Relaxed structures: MnZn2Te3

In MnZn2Te3, one Te atom in 18 (next to 2 Mn and 2 Zn) was replaced by Cl, I or Bi. All runs used one cell of 36 atoms, in which the atoms and the lattice relaxed.

Cl substituting for Te (next to 2 Mn and 2 Zn) in MnZn2Te3 (Cm), 1 in 18, spin-polarized, relaxed in PBE:
36
Lattice="-6.5274 -3.1276 6.6173 -6.5274 -3.1276 -6.6173 0.0123 -12.5117 0" pbc="T T T"
Te -6.513 -14.097 -4.407
Te -6.526 -7.902 -4.447
Zn -4.361 -3.158 -4.42
Zn -6.545 -6.008 -2.659
Zn -10.822 -12.544 -2.199
Zn -6.504 -12.531 -2.239
Zn -2.182 -12.495 -2.179
Te -8.671 -10.957 -2.2
Te -4.355 -10.936 -2.215
Zn -2.201 -6.331 -2.218
Te -8.745 -4.668 -2.227
Te -4.326 -4.696 -2.211
Mn -8.659 -15.616 0
Te -10.874 -14.073 0
Te -6.504 -14.016 0
Mn -13.012 -9.384 0
Mn -8.545 -9.356 0
Mn -4.507 -9.359 0
Mn -0.026 -9.388 0
Cl -6.525 -8.023 0
Te -10.788 -7.822 0
Te -2.256 -7.833 0
Mn -4.365 -3.104 0
Te -2.155 -1.548 0
Zn -10.822 -12.544 2.199
Zn -6.504 -12.531 2.239
Zn -2.182 -12.495 2.179
Te -8.671 -10.957 2.2
Te -4.355 -10.936 2.215
Zn -2.201 -6.331 2.218
Te -8.745 -4.668 2.227
Te -4.326 -4.696 2.211
Zn -6.545 -6.008 2.659
Te -6.513 -14.097 4.407
Te -6.526 -7.902 4.447
Zn -4.361 -3.158 4.42

I substituting for Te (next to 2 Mn and 2 Zn) in MnZn2Te3 (Cm), 1 in 18, spin-polarized, relaxed in PBE:
36
Lattice="-6.5561 -3.1309 6.6231 -6.5561 -3.1309 -6.6231 0.01 -12.5197 0" pbc="T T T"
Te -6.55 -14.103 -4.403
Zn -8.751 -9.43 -4.397
Te -6.55 -7.883 -4.434
Zn -4.384 -3.141 -4.41
Zn -6.562 -6.101 -2.499
Zn -10.891 -12.551 -2.211
Zn -6.543 -12.545 -2.225
Zn -2.183 -12.519 -2.199
Te -8.724 -10.979 -2.223
Te -4.371 -10.97 -2.229
Te -8.77 -4.688 -2.225
Te -4.346 -4.696 -2.219
Mn -13.103 -15.66 0
Mn -8.712 -15.637 0
Te -10.913 -14.071 0
Te -6.541 -14.044 0
Mn -8.8 -9.447 0
Mn -4.31 -9.447 0
Te -10.921 -7.796 0
I -6.553 -7.776 0
Te -2.183 -7.8 0
Mn -4.38 -3.114 0
Mn 0.001 -3.132 0
Te -2.184 -1.542 0
Zn -10.891 -12.551 2.211
Zn -6.543 -12.545 2.225
Zn -2.183 -12.519 2.199
Te -8.724 -10.979 2.223
Te -4.371 -10.97 2.229
Te -8.77 -4.688 2.225
Te -4.346 -4.696 2.219
Zn -6.562 -6.101 2.499
Te -6.55 -14.103 4.403
Zn -8.751 -9.43 4.397
Te -6.55 -7.883 4.434
Zn -4.384 -3.141 4.41

Bi substituting for Te (next to 2 Mn and 2 Zn) in MnZn2Te3 (Cm), 1 in 18, spin-polarized, relaxed in PBE:
36
Lattice="-6.564 -3.1587 6.613 -6.564 -3.1587 -6.613 -0.0571 -12.4898 0" pbc="T T T"
Zn -8.795 -15.651 -4.388
Te -6.617 -14.089 -4.397
Zn -8.779 -9.387 -4.386
Zn -4.429 -9.397 -4.396
Te -6.592 -7.838 -4.416
Te -8.814 -11.014 -2.26
Zn -6.632 -12.544 -2.215
Te -4.457 -10.964 -2.22
Zn -10.917 -6.278 -2.216
Zn -6.513 -6.322 -2.186
Te -8.723 -4.74 -2.215
Te -4.385 -4.684 -2.236
Mn -8.802 -15.664 0
Te -10.988 -14.078 0
Te -6.627 -14.053 0
Mn -8.89 -9.528 0
Mn -4.287 -9.453 0
Mn -13.125 -9.41 0
Mn -0.057 -9.346 0
Bi -6.586 -7.949 0
Te -10.963 -7.795 0
Te -2.234 -7.736 0
Mn -4.364 -3.134 0
Te -2.191 -1.515 0
Zn -6.632 -12.544 2.215
Te -4.457 -10.964 2.22
Zn -10.917 -6.278 2.216
Zn -6.513 -6.322 2.186
Te -8.723 -4.74 2.215
Te -4.385 -4.684 2.236
Te -8.814 -11.014 2.26
Zn -8.795 -15.651 4.388
Te -6.617 -14.089 4.397
Zn -8.779 -9.387 4.386
Zn -4.429 -9.397 4.396
Te -6.592 -7.838 4.416
